Relaxed structures: Ge

The amount of Li in Ge was varied, by putting it in place of one Ge atom in cells of 72, 48 and 32 atoms. In each cell the atoms and the lattice relaxed.

Ge (P63/mmc), relaxed in r2SCAN+D3(BJ)-ATM:
{"group": "P6_3/mmc", "cell": {"a": 3.981, "c": 6.578}, "sites": [["Ge", "4f", "1/3", "2/3", 0.063]]}

Li substituting for Ge in Ge (P63/mmc), 1.39% Li, relaxed in r2SCAN (doubtful: differences from other cells or methods may come from unequal k-meshes, smearings or other settings):
{"group": "P3m1", "cell": {"a": 11.97, "c": 13.243}, "sites": [["Ge", "1a", 0, 0, 0.2126], ["Ge", "1a", 0, 0, 0.5328], ["Ge", "1a", 0, 0, 0.7188], ["Ge", "1b", "1/3", "2/3", 0.0319], ["Ge", "1b", "1/3", "2/3", 0.2187], ["Ge", "1b", "1/3", "2/3", 0.5314], ["Ge", "1b", "1/3", "2/3", 0.7183], ["Ge", "1c", "2/3", "1/3", 0.0321], ["Ge", "1c", "2/3", "1/3", 0.2185], ["Ge", "1c", "2/3", "1/3", 0.5311], ["Ge", "1c", "2/3", "1/3", 0.7183], ["Ge", "3d", 0.1085, 0.217, 0.2849], ["Ge", "3d", 0.1102, 0.2204, 0.9645], ["Ge", "3d", 0.1104, 0.5552, 0.2807], ["Ge", "3d", 0.111, 0.5555, 0.9687], ["Ge", "3d", 0.1111, 0.5555, 0.4676], ["Ge", "3d", 0.1114, 0.5557, 0.7824], ["Ge", "3d", 0.1118, 0.2236, 0.4702], ["Ge", "3d", 0.1128, 0.2256, 0.7811], ["Ge", "3d", 0.4438, 0.2219, 0.2804], ["Ge", "3d", 0.444, 0.222, 0.9696], ["Ge", "3d", 0.4446, 0.2223, 0.4671], ["Ge", "3d", 0.4448, 0.2224, 0.7827], ["Ge", "6e", 0.0012, 0.3311, 0.0318], ["Ge", "6e", 0.0013, 0.3317, 0.2187], ["Ge", "6e", 0.3344, 0.0008, 0.5318], ["Ge", "6e", 0.3347, 0.001, 0.7178], ["Li", "1a", 0, 0, 0.0355]]}

Li substituting for Ge in Ge (P63/mmc), 1.39% Li, relaxed in PBEsol (doubtful: the k-mesh, or the interpolation on it, may be too coarse):
{"group": "P3m1", "cell": {"a": 11.964, "c": 13.221}, "sites": [["Ge", "1a", 0, 0, 0.2109], ["Ge", "1a", 0, 0, 0.5328], ["Ge", "1a", 0, 0, 0.7191], ["Ge", "1b", "1/3", "2/3", 0.0319], ["Ge", "1b", "1/3", "2/3", 0.2188], ["Ge", "1b", "1/3", "2/3", 0.5314], ["Ge", "1b", "1/3", "2/3", 0.7183], ["Ge", "1c", "2/3", "1/3", 0.0322], ["Ge", "1c", "2/3", "1/3", 0.2185], ["Ge", "1c", "2/3", "1/3", 0.531], ["Ge", "1c", "2/3", "1/3", 0.7183], ["Ge", "3d", 0.1083, 0.2166, 0.2848], ["Ge", "3d", 0.1092, 0.2183, 0.9652], ["Ge", "3d", 0.1103, 0.5551, 0.2805], ["Ge", "3d", 0.1109, 0.5555, 0.9688], ["Ge", "3d", 0.1111, 0.5556, 0.4676], ["Ge", "3d", 0.1114, 0.5557, 0.7825], ["Ge", "3d", 0.1118, 0.2236, 0.4703], ["Ge", "3d", 0.1128, 0.2256, 0.7814], ["Ge", "3d", 0.4437, 0.2218, 0.2802], ["Ge", "3d", 0.4438, 0.2219, 0.97], ["Ge", "3d", 0.4446, 0.2223, 0.4669], ["Ge", "3d", 0.4448, 0.2224, 0.783], ["Ge", "6e", 0.0014, 0.3316, 0.2186], ["Ge", "6e", 0.0016, 0.3311, 0.0316], ["Ge", "6e", 0.3345, 0.0009, 0.5318], ["Ge", "6e", 0.3347, 0.0011, 0.7179], ["Li", "1a", 0, 0, 0.0342]]}

Li substituting for Ge in Ge (P63/mmc), 1.39% Li, relaxed in r2SCAN+D3(BJ)-ATM (doubtful: the k-mesh, or the interpolation on it, may be too coarse):
{"group": "P3m1", "cell": {"a": 11.925, "c": 13.194}, "sites": [["Ge", "1a", 0, 0, 0.2121], ["Ge", "1a", 0, 0, 0.5328], ["Ge", "1a", 0, 0, 0.7189], ["Ge", "1b", "1/3", "2/3", 0.0319], ["Ge", "1b", "1/3", "2/3", 0.2187], ["Ge", "1b", "1/3", "2/3", 0.5314], ["Ge", "1b", "1/3", "2/3", 0.7182], ["Ge", "1c", "2/3", "1/3", 0.0322], ["Ge", "1c", "2/3", "1/3", 0.2185], ["Ge", "1c", "2/3", "1/3", 0.5311], ["Ge", "1c", "2/3", "1/3", 0.7183], ["Ge", "3d", 0.1085, 0.2169, 0.2848], ["Ge", "3d", 0.1099, 0.2197, 0.9648], ["Ge", "3d", 0.1104, 0.5552, 0.2807], ["Ge", "3d", 0.111, 0.5555, 0.9686], ["Ge", "3d", 0.1111, 0.5555, 0.4676], ["Ge", "3d", 0.1114, 0.5557, 0.7824], ["Ge", "3d", 0.1118, 0.2236, 0.4701], ["Ge", "3d", 0.1128, 0.2255, 0.7813], ["Ge", "3d", 0.4438, 0.2219, 0.2804], ["Ge", "3d", 0.444, 0.222, 0.9697], ["Ge", "3d", 0.4446, 0.2223, 0.4671], ["Ge", "3d", 0.4448, 0.2224, 0.7828], ["Ge", "6e", 0.0013, 0.3311, 0.0318], ["Ge", "6e", 0.0013, 0.3317, 0.2186], ["Ge", "6e", 0.3343, 0.0008, 0.5318], ["Ge", "6e", 0.3346, 0.001, 0.7178], ["Li", "1a", 0, 0, 0.035]]}

Li substituting for Ge in Ge (P63/mmc), 1.39% Li, relaxed in HSE06 (doubtful: differences from other cells or methods may come from unequal k-meshes, smearings or other settings):
{"group": "P3m1", "cell": {"a": 12.0, "c": 13.269}, "sites": [["Ge", "1a", 0, 0, 0.2124], ["Ge", "1a", 0, 0, 0.5327], ["Ge", "1a", 0, 0, 0.7192], ["Ge", "1b", "1/3", "2/3", 0.0322], ["Ge", "1b", "1/3", "2/3", 0.219], ["Ge", "1b", "1/3", "2/3", 0.5312], ["Ge", "1b", "1/3", "2/3", 0.7181], ["Ge", "1c", "2/3", "1/3", 0.0322], ["Ge", "1c", "2/3", "1/3", 0.2187], ["Ge", "1c", "2/3", "1/3", 0.5311], ["Ge", "1c", "2/3", "1/3", 0.7183], ["Ge", "3d", 0.1084, 0.2169, 0.2847], ["Ge", "3d", 0.1104, 0.5552, 0.2807], ["Ge", "3d", 0.1111, 0.5555, 0.4678], ["Ge", "3d", 0.1113, 0.5556, 0.9684], ["Ge", "3d", 0.1114, 0.5557, 0.7821], ["Ge", "3d", 0.1114, 0.2228, 0.9643], ["Ge", "3d", 0.1117, 0.2233, 0.4705], ["Ge", "3d", 0.1128, 0.2256, 0.7807], ["Ge", "3d", 0.4439, 0.222, 0.2804], ["Ge", "3d", 0.4441, 0.2221, 0.9694], ["Ge", "3d", 0.4447, 0.2223, 0.4673], ["Ge", "3d", 0.4448, 0.2224, 0.7825], ["Ge", "6e", 0.0008, 0.3312, 0.0323], ["Ge", "6e", 0.0013, 0.3318, 0.2192], ["Ge", "6e", 0.3343, 0.0008, 0.5315], ["Ge", "6e", 0.3348, 0.001, 0.7177], ["Li", "1a", 0, 0, 0.0346]]}

Li substituting for Ge in Ge (P63/mmc), 2.08% Li, relaxed in r2SCAN (doubtful: the k-mesh, or the interpolation on it, may be too coarse):
{"group": "R3", "cell": {"a": 13.81, "c": 19.898}, "sites": [["Ge", "3a", 0, 0, 0.0211], ["Ge", "3a", 0, 0, 0.1449], ["Ge", "3a", 0, 0, 0.3539], ["Ge", "3a", 0, 0, 0.4779], ["Ge", "3a", 0, 0, 0.6914], ["Ge", "9b", 0.0001, 0.1679, 0.5199], ["Ge", "9b", 0.0001, 0.6677, 0.6457], ["Ge", "9b", 0.0003, 0.163, 0.6433], ["Ge", "9b", 0.0003, 0.5007, 0.8118], ["Ge", "9b", 0.0005, 0.1676, 0.3122], ["Ge", "9b", 0.0011, 0.6674, 0.5211], ["Ge", "9b", 0.0028, 0.501, 0.4796], ["Ge", "9b", 0.0031, 0.5012, 0.3552], ["Ge", "9b", 0.1644, 0.4967, 0.6462], ["Ge", "9b", 0.1651, 0.0002, 0.8572], ["Ge", "9b", 0.1658, 0.8324, 0.0213], ["Ge", "9b", 0.1665, 0.4996, 0.8547], ["Ge", "9b", 0.167, 0.3364, 0.4782], ["Ge", "9b", 0.167, 0.3359, 0.3538], ["Li", "3a", 0, 0, 0.8099]]}

Li substituting for Ge in Ge (P63/mmc), 2.08% Li, relaxed in PBEsol (doubtful: the k-mesh, or the interpolation on it, may be too coarse):
{"group": "R3", "cell": {"a": 13.792, "c": 19.882}, "sites": [["Ge", "3a", 0, 0, 0.0251], ["Ge", "3a", 0, 0, 0.3546], ["Ge", "3a", 0, 0, 0.4784], ["Ge", "3a", 0, 0, 0.6873], ["Ge", "3a", 0, 0, 0.8112], ["Ge", "9b", 0.0001, 0.501, 0.0213], ["Ge", "9b", 0.0002, 0.6679, 0.9789], ["Ge", "9b", 0.0004, 0.1684, 0.853], ["Ge", "9b", 0.0004, 0.1629, 0.9762], ["Ge", "9b", 0.0005, 0.501, 0.1451], ["Ge", "9b", 0.0006, 0.1678, 0.6456], ["Ge", "9b", 0.0014, 0.6675, 0.8544], ["Ge", "9b", 0.0033, 0.5013, 0.6889], ["Ge", "9b", 0.0035, 0.501, 0.8132], ["Ge", "9b", 0.1626, 0.0003, 0.1905], ["Ge", "9b", 0.1645, 0.4966, 0.9796], ["Ge", "9b", 0.1664, 0.4994, 0.1882], ["Ge", "9b", 0.1672, 0.3372, 0.8115], ["Ge", "9b", 0.1672, 0.3364, 0.6871], ["Li", "3a", 0, 0, 0.1426]]}

Li substituting for Ge in Ge (P63/mmc), 2.08% Li, relaxed in r2SCAN+D3(BJ)-ATM (doubtful: the k-mesh, or the interpolation on it, may be too coarse):
{"group": "R3", "cell": {"a": 13.755, "c": 19.831}, "sites": [["Ge", "3a", 0, 0, 0.0247], ["Ge", "3a", 0, 0, 0.3546], ["Ge", "3a", 0, 0, 0.4784], ["Ge", "3a", 0, 0, 0.6873], ["Ge", "3a", 0, 0, 0.8113], ["Ge", "9b", 0, 0.5009, 0.0213], ["Ge", "9b", 0.0002, 0.6677, 0.979], ["Ge", "9b", 0.0003, 0.163, 0.9765], ["Ge", "9b", 0.0003, 0.5007, 0.1451], ["Ge", "9b", 0.0004, 0.1682, 0.8532], ["Ge", "9b", 0.0005, 0.1677, 0.6455], ["Ge", "9b", 0.0012, 0.6675, 0.8545], ["Ge", "9b", 0.0031, 0.5012, 0.6887], ["Ge", "9b", 0.0032, 0.5011, 0.813], ["Ge", "9b", 0.1642, 0.0003, 0.1906], ["Ge", "9b", 0.1646, 0.4968, 0.9796], ["Ge", "9b", 0.1664, 0.4994, 0.1881], ["Ge", "9b", 0.1671, 0.3361, 0.6871], ["Ge", "9b", 0.1672, 0.3368, 0.8115], ["Li", "3a", 0, 0, 0.1429]]}

Li substituting for Ge in Ge (P63/mmc), 2.08% Li, relaxed in HSE06:
{"group": "R3", "cell": {"a": 13.837, "c": 19.965}, "sites": [["Ge", "3a", 0, 0, 0.0239], ["Ge", "3a", 0, 0, 0.3553], ["Ge", "3a", 0, 0, 0.4792], ["Ge", "3a", 0, 0, 0.6871], ["Ge", "3a", 0, 0, 0.811], ["Ge", "9b", 0.0003, 0.6678, 0.979], ["Ge", "9b", 0.0003, 0.1677, 0.6456], ["Ge", "9b", 0.0004, 0.163, 0.9759], ["Ge", "9b", 0.0006, 0.5007, 0.1452], ["Ge", "9b", 0.0006, 0.1686, 0.8527], ["Ge", "9b", 0.0011, 0.6676, 0.8546], ["Ge", "9b", 0.0037, 0.5015, 0.6888], ["Ge", "9b", 0.0039, 0.5016, 0.813], ["Ge", "9b", 0.1646, 0.0008, 0.1915], ["Ge", "9b", 0.1648, 0.4968, 0.9804], ["Ge", "9b", 0.1657, 0.8323, 0.3547], ["Ge", "9b", 0.1663, 0.4988, 0.1882], ["Ge", "9b", 0.1671, 0.3363, 0.6867], ["Ge", "9b", 0.1677, 0.337, 0.811], ["Li", "3a", 0, 0, 0.1416]]}

Li substituting for Ge in Ge (P63/mmc), 3.12% Li, relaxed in r2SCAN:
32
Lattice="0 -6.9091 -6.6462 0 6.9219 -6.6597 7.9581 -0.0064 6.653" pbc="T T T"
Ge 2.006 -1.112 -10.406
Ge 0 2.302 -10.448
Ge 0 -2.251 -9.582
Ge 1.949 1.178 -9.504
Ge 0 -2.305 -7.144
Ge 3.97 -2.297 -7.081
Ge 5.989 1.156 -7.141
Ge 2.006 1.149 -7.049
Ge 0 4.637 -7.04
Li 0 -4.567 -6.169
Ge 1.963 -1.167 -6.228
Ge 5.955 -1.112 -6.226
Ge 0 2.319 -6.218
Ge 4.034 2.304 -6.225
Ge 5.952 -1.118 -3.753
Ge 4.015 2.301 -3.751
Ge 3.943 -4.615 -3.744
Ge 1.96 -1.181 -3.749
Ge 0 2.316 -3.748
Ge 3.978 -2.302 -2.906
Ge 2.017 1.133 -2.93
Ge 6.009 1.172 -2.851
Ge 3.98 4.613 -2.913
Ge 0 -2.361 -2.85
Ge 1.969 1.15 -0.488
Ge 3.988 -2.303 -0.428
Ge 5.952 1.142 -0.396
Ge 5.995 -1.173 0.425
Ge 2.003 -1.118 0.427
Ge 3.924 2.298 0.428
Ge 5.998 -1.187 2.904
Ge 5.941 1.127 3.723

Li substituting for Ge in Ge (P63/mmc), 3.12% Li, relaxed in PBEsol:
32
Lattice="0 -6.9002 -6.6319 0 6.9227 -6.6556 7.9411 -0.0112 6.6437" pbc="T T T"
Ge 2.005 -1.102 -10.397
Ge 0 2.3 -10.432
Ge 0 -2.241 -9.578
Ge 1.947 1.181 -9.484
Ge 0 -2.32 -7.141
Ge 3.959 -2.295 -7.068
Ge 6.026 1.175 -7.125
Ge 2.01 1.152 -7.032
Ge 0 4.637 -7.025
Ge 1.952 -1.163 -6.221
Ge 5.938 -1.1 -6.223
Ge 0 2.318 -6.215
Ge 4.042 2.302 -6.224
Li 0 -4.529 -6.138
Ge 5.936 -1.114 -3.753
Ge 4.008 2.301 -3.751
Ge 3.933 -4.61 -3.739
Ge 1.953 -1.178 -3.745
Ge 0 2.318 -3.749
Ge 3.968 -2.3 -2.901
Ge 2.011 1.136 -2.926
Ge 3.973 4.612 -2.913
Ge 0 -2.362 -2.838
Ge 5.994 1.17 -2.841
Ge 1.915 1.164 -0.481
Ge 3.982 -2.306 -0.425
Ge 5.931 1.14 -0.388
Ge 5.989 -1.175 0.422
Ge 2.003 -1.111 0.42
Ge 3.899 2.291 0.42
Ge 5.988 -1.189 2.899
Ge 5.93 1.125 3.718

Li substituting for Ge in Ge (P63/mmc), 3.12% Li, relaxed in r2SCAN+D3(BJ)-ATM:
32
Lattice="0 -6.8739 -6.6341 0 6.8777 -6.6385 7.9304 -0.0019 6.6363" pbc="T T T"
Ge 2.001 -1.109 -10.382
Ge 0 2.286 -10.423
Ge 0 -2.249 -9.569
Ge 1.941 1.167 -9.476
Ge 0 -2.296 -7.142
Ge 3.965 -2.291 -7.065
Ge 5.981 1.164 -7.125
Ge 1.998 1.132 -7.031
Ge 0 4.609 -7.016
Ge 1.959 -1.178 -6.209
Ge 5.937 -1.1 -6.21
Ge 0 2.296 -6.2
Ge 4.018 2.282 -6.208
Li 0 -4.549 -6.143
Ge 3.928 -4.59 -3.741
Ge 1.952 -1.179 -3.74
Ge 5.929 -1.111 -3.746
Ge 0 2.294 -3.742
Ge 4.002 2.285 -3.743
Ge 3.964 -2.291 -2.898
Ge 2.013 1.125 -2.921
Ge 3.967 4.585 -2.901
Ge 0 -2.349 -2.835
Ge 5.989 1.165 -2.84
Ge 1.949 1.162 -0.489
Ge 3.966 -2.293 -0.429
Ge 5.933 1.13 -0.395
Ge 5.972 -1.18 0.428
Ge 1.993 -1.102 0.427
Ge 3.912 2.28 0.428
Ge 5.978 -1.181 2.896
Ge 5.918 1.123 3.715

Li substituting for Ge in Ge (P63/mmc), 3.12% Li, relaxed in HSE06:
32
Lattice="0 -6.9057 -6.6738 0 6.9145 -6.6835 7.9779 -0.0044 6.6787" pbc="T T T"
Ge 0 2.293 -10.481
Ge 2.016 -1.111 -10.447
Ge 0 -2.255 -9.643
Ge 1.952 1.173 -9.531
Ge 0 -2.28 -7.204
Ge 6.014 1.175 -7.184
Ge 3.993 -2.295 -7.11
Ge 2.01 1.134 -7.074
Ge 0 4.638 -7.064
Li 0 -4.553 -6.159
Ge 1.978 -1.187 -6.242
Ge 5.979 -1.099 -6.247
Ge 0 2.312 -6.244
Ge 4.045 2.3 -6.245
Ge 3.948 -4.615 -3.759
Ge 1.963 -1.191 -3.758
Ge 5.962 -1.115 -3.768
Ge 0 2.303 -3.771
Ge 4.03 2.295 -3.764
Ge 2.024 1.13 -2.953
Ge 3.988 -2.303 -2.917
Ge 6.026 1.169 -2.853
Ge 3.99 4.607 -2.922
Ge 0 -2.365 -2.849
Ge 1.964 1.171 -0.506
Ge 3.985 -2.3 -0.432
Ge 5.967 1.13 -0.395
Ge 5.999 -1.192 0.437
Ge 1.999 -1.103 0.431
Ge 3.933 2.296 0.434
Ge 6.015 -1.196 2.92
Ge 5.954 1.125 3.726
